Tetragonal Ba2Zn7Tl from first principles

Ba2Zn7Tl was derived from Ba2Zn7Al (P-4m2) by replacing Al by Cd, then replacing Cd by Tl.

Method
Structure relaxed by r2SCAN in the program VASP. Relaxed separately: PBEsol (VASP), the machine-learned potential PET-OMat-S and optPBE-vdW (VASP).

Computing times, on virtual CPUs of a shared Intel Xeon server
Method | k-points | One run
r2SCAN (VASP) | 7×7×3 | not given
r2SCAN (GPAW) | 7×7×3 | 12 min on 8 CPUs
PBEsol (VASP) | 7×7×3 | not given
optPBE-vdW (VASP) | 7×7×3 | not given
SCAN (VASP) | 7×7×3 | not given
PET-OMat-S | n/a | under 1 s on 1 CPU
One run is the wall time to compute the 10-atom cell from scratch, at fixed geometry with those k-points, plus any analysis of its bands, orbitals and charges, which differs between methods.

optPBE-vdW is a nonlocal van der Waals functional whose exchange was fitted to molecular dimers. The density of states is a broadened average over interpolated bands, and can be 20% or more from the value at the Fermi level itself.

Structure
The crystal is tetragonal (P-4m2). Its primitive cell in extended XYZ format, in Å:
10
Lattice="3.2475 0 3.2475 3.2475 0 -3.2475 0 10.9397 0" pbc="T T T"
Tl 0 5.47 0
Zn 0 0 0
Zn 3.248 0 0
Zn 3.248 5.47 0
Zn 1.624 7.033 -1.624
Zn 1.624 3.906 1.624
Zn 1.624 9.711 -1.624
Zn 1.624 1.229 1.624
Ba 1.624 2.635 -1.624
Ba 1.624 8.304 1.624

Properties
Property | Method and value
Formation energy (eV/atom) | r2SCAN gives −0.202, PBEsol gives −0.170, PET-OMat-S gives −0.183, optPBE-vdW gives −0.239
Volume per atom (Å³) | r2SCAN gives 23.07, PBEsol gives 22.24, PET-OMat-S gives 24.10, optPBE-vdW gives 24.27
Bulk modulus (GPa) | PET-OMat-S gives 35
Density of states at E_F (states/eV per atom) | r2SCAN gives 0.62, PBEsol gives 0.68, optPBE-vdW gives 0.70

It has no band gap in r2SCAN, and the states at the Fermi level are mainly Zn p.

Stability
At 0 K, PET-OMat-S finds it unstable, with imaginary vibration in a supercell of 40 atoms (down to 32i cm⁻¹).